Relaxed structures: Si3N4

One point defect at a time was put into Si3N4: N vacancy; Si vacancy; H interstitial. The perfect cell has 28 atoms. Its lattice was held, and the atoms relaxed.

A neutral N vacancy in Si3N4 (I-43d), 28-atom cell, spin-polarized, relaxed in PBE (VASP):
{"group": "R3", "cell": {"a": 9.176, "c": 11.238}, "sites": [["N", "3a", 0, 0, 0.0245], ["N", "3a", 0, 0, 0.2831], ["N", "3a", 0, 0, 0.5382], ["N", "9b", 0.1452, 0.3548, 0.0732], ["N", "9b", 0.1456, 0.7887, 0.8229], ["N", "9b", 0.146, 0.7913, 0.3226], ["N", "9b", 0.1478, 0.3564, 0.5725], ["Si", "9b", 0.1649, 0.4579, 0.2092], ["Si", "9b", 0.1661, 0.4578, 0.7079], ["Si", "9b", 0.1663, 0.7081, 0.9592], ["Si", "9b", 0.1706, 0.7056, 0.4567]]}

A neutral Si vacancy in Si3N4 (I-43d), 28-atom cell, spin-polarized, relaxed in PBE (VASP):
{"group": "P-4", "cell": {"a": 6.488, "c": 6.488}, "sites": [["N", "4h", 0.0218, 0.2761, 0.8984], ["N", "4h", 0.0251, 0.2426, 0.3398], ["N", "4h", 0.2176, 0.5396, 0.5895], ["N", "4h", 0.2898, 0.5396, 0.1561], ["Si", "1c", 0.5, 0.5, 0], ["Si", "2g", 0, 0.5, 0.7452], ["Si", "4h", 0.1266, 0.7514, 0.1259], ["Si", "4h", 0.2449, 0.3812, 0.3711]]}

A neutral H interstitial in Si3N4 (I-43d), 28-atom cell, relaxed in PBE (VASP):
{"group": "R3", "cell": {"a": 9.176, "c": 11.238}, "sites": [["H", "3a", 0, 0, 0.0739], ["N", "3a", 0, 0, 0.2161], ["N", "3a", 0, 0, 0.4691], ["N", "3a", 0, 0, 0.726], ["N", "3a", 0, 0, 0.978], ["N", "9b", 0.0194, 0.5407, 0.5107], ["N", "9b", 0.0196, 0.5402, 0.012], ["N", "9b", 0.0205, 0.4795, 0.7614], ["N", "9b", 0.022, 0.4806, 0.2608], ["Si", "9b", 0.0415, 0.2075, 0.459], ["Si", "9b", 0.0416, 0.8336, 0.7097], ["Si", "9b", 0.0432, 0.2181, 0.9576], ["Si", "9b", 0.0433, 0.8313, 0.211]]}
